Relaxed structures: ScHfP2

In ScHfP2, every Hf atom was replaced by Ti or Zr. Each began in the structure of ScHfP2, and the atoms and the lattice relaxed within its symmetry.

ScHfP2 (R-3m), relaxed in PBEsol (VASP):
{"group": "R-3m", "cell": {"a": 3.676, "c": 18.116}, "sites": [["Hf", "3b", 0, 0, 0.5], ["P", "6c", 0, 0, 0.2495], ["Sc", "3a", 0, 0, 0]]}

ScHfP2 (R-3m), relaxed in LDA (GPAW):
{"group": "R-3m", "cell": {"a": 3.649, "c": 17.968}, "sites": [["Hf", "3b", 0, 0, 0.5], ["P", "6c", 0, 0, 0.2499], ["Sc", "3a", 0, 0, 0]]}

ScHfP2 (R-3m), relaxed in N12 (VASP):
{"group": "R-3m", "cell": {"a": 3.623, "c": 17.883}, "sites": [["Hf", "3b", 0, 0, 0.5], ["P", "6c", 0, 0, 0.2501], ["Sc", "3a", 0, 0, 0]]}

ScTiP2 (R-3m), relaxed in LDA (GPAW):
{"group": "R-3m", "cell": {"a": 3.549, "c": 17.567}, "sites": [["P", "6c", 0, 0, 0.2454], ["Sc", "3a", 0, 0, 0], ["Ti", "3b", 0, 0, 0.5]]}

ScTiP2 (R-3m), relaxed in N12 (VASP):
{"group": "R-3m", "cell": {"a": 3.527, "c": 17.459}, "sites": [["P", "6c", 0, 0, 0.2452], ["Sc", "3a", 0, 0, 0], ["Ti", "3b", 0, 0, 0.5]]}

ScZrP2 (R-3m), relaxed in LDA (GPAW):
{"group": "R-3m", "cell": {"a": 3.667, "c": 18.045}, "sites": [["P", "6c", 0, 0, 0.2509], ["Sc", "3a", 0, 0, 0], ["Zr", "3b", 0, 0, 0.5]]}

ScZrP2 (R-3m), relaxed in N12 (VASP):
{"group": "R-3m", "cell": {"a": 3.647, "c": 17.987}, "sites": [["P", "6c", 0, 0, 0.2513], ["Sc", "3a", 0, 0, 0], ["Zr", "3b", 0, 0, 0.5]]}

ScTiP2 (R-3m), held on the lattice of ScHfP2, relaxed in PBEsol (VASP):
{"group": "R-3m", "cell": {"a": 3.676, "c": 18.116}, "sites": [["P", "6c", 0, 0, 0.2449], ["Sc", "3a", 0, 0, 0], ["Ti", "3b", 0, 0, 0.5]]}

ScTiP2 (R-3m), held on the lattice of ScHfP2, relaxed in LDA (GPAW):
{"group": "R-3m", "cell": {"a": 3.649, "c": 17.968}, "sites": [["P", "6c", 0, 0, 0.2451], ["Sc", "3a", 0, 0, 0], ["Ti", "3b", 0, 0, 0.5]]}

ScTiP2 (R-3m), held on the lattice of ScHfP2, relaxed in N12 (VASP):
{"group": "R-3m", "cell": {"a": 3.623, "c": 17.884}, "sites": [["P", "6c", 0, 0, 0.2449], ["Sc", "3a", 0, 0, 0], ["Ti", "3b", 0, 0, 0.5]]}
